Computed properties of In2O6BrCl (R3m)

In2O6BrCl was built from TlO3Cl (R3m) by replacing 50% of the Cl by Br in an ordered pattern, then replacing Tl by In.

Method
We optimised the atoms and lattice with plane-wave HSE06 in our DFT code, keeping the symmetry. For comparison we relaxed it with r2SCAN (our DFT code) and the hybrid r2SCAN0+SOC (our DFT code).

Computing times, on virtual CPUs of a shared AMD EPYC server
Method | k-points | One run
HSE06 (our DFT code) | 6×6×6 | 2.4 min on 6 CPUs
r2SCAN (our DFT code) | 6×6×6 | 83 s on 1 CPU
rSCAN (VASP) | 6×6×6 | not given
mTASK (VASP) | 6×6×6 | not given
r2SCAN0+SOC (our DFT code) | 3×3×3 | 5 min on 6 CPUs
One run is the wall time to compute the 10-atom cell from scratch, at fixed geometry with those k-points, plus any analysis of its bands, orbitals and charges, which differs between methods. Semilocal runs correct the energies, forces and stresses of r2SCAN0+SOC (our DFT code) for a coarse k-mesh, and a single run's time leaves them out.

The formation energy's elemental references include the Br2 molecule. r2SCAN0 is a global hybrid on r2SCAN. r2SCAN0 typically makes a semiconductor's gap 0.7 eV too wide.

Structure
data_In2O6BrCl
_symmetry_space_group_name_H-M 'R3m'
_symmetry_Int_Tables_number 160
_cell_length_a 6.119
_cell_length_b 6.119
_cell_length_c 18.076
_cell_angle_alpha 90
_cell_angle_beta 90
_cell_angle_gamma 120
loop_
_atom_site_label
_atom_site_fract_x
_atom_site_fract_y
_atom_site_fract_z
O1 0.2845 0.1422 0.2174
O2 0.5368 0.0736 0.0457
Br1 0 0 0.2545
Cl1 0 0 0.743
In1 0 0 0.9823
In2 0 0 0.4877

Properties
Property | HSE06 | r2SCAN | r2SCAN0+SOC
Band gap (eV) | 4.12 | 3.18 | 5.07
Formation energy (eV/atom) | −0.077 | −0.183 | n/a
Volume per atom (Å³) | 19.54 | 17.72 | 17.72
Bulk modulus (GPa) | 11 | 20 | n/a
Harmonic-mean electron mass (m_e) | n/a | 0.734 | n/a

In HSE06 the gap is indirect. The machine-learned potential MACE-MPA-0 disagrees on the formation energy, giving −0.381 eV/atom.

Stability
At 0 K, PBEsol in our DFT code finds no imaginary vibration at the zone centre, though the machine-learned potential MACE-MPA-0 finds it unstable, with imaginary vibration at the zone centre (down to 63i cm⁻¹).